In3AlO6 (Cmc21)

In3AlO6 was built from Lu3AlO6 (Cmc21) by replacing Lu by In.

How was it computed?
The geometry is from HSE06 (VASP, 520 eV cutoff) under symmetry constraints. Single-point runs followed with rSCAN (VASP). Values from r2SCAN (VASP) and the machine-learned potential MACE-MPA-0 follow a separate relaxation.

Computing times, on virtual CPUs of a shared Intel Xeon server
Method | k-points | One run
HSE06 (VASP) | 2×2×3 | 10 min on 16 CPUs
r2SCAN (VASP) | 3×3×4 | 4.1 min on 2 CPUs
rSCAN (VASP) | 3×3×4 | 5.4 min on 2 CPUs
MS0 (VASP) | 3×3×4 | 4 min on 2 CPUs
M06-SX (VASP) | 2×2×2 | 4.5 min on 12 CPUs
MACE-MPA-0 | n/a | 1.4 s on 1 CPU
One run is the wall time to compute the 20-atom cell from scratch, at fixed geometry with those k-points, plus any analysis of its bands, orbitals and charges, which differs between methods. Semilocal runs correct the energies, forces and stresses of HSE06 (VASP) for a coarse k-mesh, and a single run's time leaves them out.

An atom moved by 0.9 Å as the cell relaxed, so its bonds may not be those that it was built with. The HSE06 k-mesh is coarse, which can put its gap about 0.1 eV off.

Where are the atoms?
The crystal is orthorhombic, Cmc21 (No. 36), with a = 8.554 Å, b = 10.369 Å, c = 5.384 Å. Its sites are O 4a (0, 0.7276, 0.244), 4a (0, 0.4881, 0.455), 8b (0.154, 0.2569, 0.242), 8b (0.161, 0.0090, 0.688); Al 4a (0, 0.3204, 0.423); In 4a (0, 0.0995, 0.960), 8b (0.301, 0.1137, 0.425). Al has 4 O at 1.75 to 1.80 Å.

What does the calculation predict?
Property | Method and value
Band gap (eV) | HSE06 gives 2.37, r2SCAN gives 1.29, rSCAN gives 1.30
Formation energy (eV/atom) | HSE06 gives −1.967, r2SCAN gives −2.164, MACE-MPA-0 gives −2.014
Volume per atom (Å³) | HSE06 gives 11.94, r2SCAN gives 11.99, MACE-MPA-0 gives 12.59
Bulk modulus (GPa) | MACE-MPA-0 gives 140
Harmonic-mean electron mass (m_e) | r2SCAN gives 0.222
Shear modulus (GPa) | MACE-MPA-0 gives 57

In HSE06 the gap is nearly direct; the valence edge is mainly O p; the conduction edge is mainly In s and O s. PBEsol in the program VASP disagrees on the band gap, giving 0.62 eV.

What is known of its stability?
At 0 K, PBEsol in the program VASP finds no imaginary vibration at the zone centre.